Relaxed structures: NbAu4

Films of NbAu4 with (110) faces were cut to different thicknesses. Each has the bulk's composition, and bare surfaces. Indices refer to the conventional cell of the ordered crystal (I4/m). On the cubic axes of the simpler crystal in which Nb and Au aren't told apart, (110) is of the type {210}. The in-plane lattice was held at the bulk's, and all atoms relaxed.

The (110) surface of NbAu4 (I4/m), 4.5 Å film, relaxed in r2SCAN:
5
Lattice="4.2379 0 0 -2.119 4.5308 0 0 0 16.6124" pbc="T T F"
Au 0 0.766 6.613
Au 2.119 2.65 7.33
Nb 2.119 0 8.306
Au 0 1.881 9.282
Au 2.119 3.765 9.999

The (110) surface of NbAu4 (I4/m), 4.5 Å film, relaxed in PBEsol:
5
Lattice="4.1647 0 0 -2.0824 4.5115 0 0 0 16.6124" pbc="T T F"
Au 0 0.773 6.63
Au 2.082 2.648 7.34
Nb 2.082 0 8.306
Au 0 1.863 9.272
Au 2.082 3.739 9.983

The (110) surface of NbAu4 (I4/m), 9.0 Å film, relaxed in r2SCAN:
10
Lattice="4.2379 0 0 -2.119 4.5308 0 0 0 21.1238" pbc="T T F"
Au 0 0.82 6.592
Au 2.119 2.705 7.406
Nb 2.119 0.003 8.196
Au 0 1.851 9.192
Au 2.119 3.692 10.142
Au 2.119 0.839 10.982
Au 0 2.68 11.932
Nb 2.119 4.528 12.928
Au 2.119 1.826 13.717
Au 0 3.711 14.531

The (110) surface of NbAu4 (I4/m), 9.0 Å film, relaxed in PBEsol:
10
Lattice="4.1647 0 0 -2.0824 4.5115 0 0 0 21.1238" pbc="T T F"
Au 0 0.818 6.618
Au 2.082 2.692 7.423
Nb 0 4.509 8.215
Au 0 1.838 9.204
Au 2.082 3.672 10.134
Au 2.082 0.84 10.99
Au 0 2.674 11.919
Nb 0 0.002 12.908
Au 2.082 1.819 13.701
Au 0 3.694 14.506
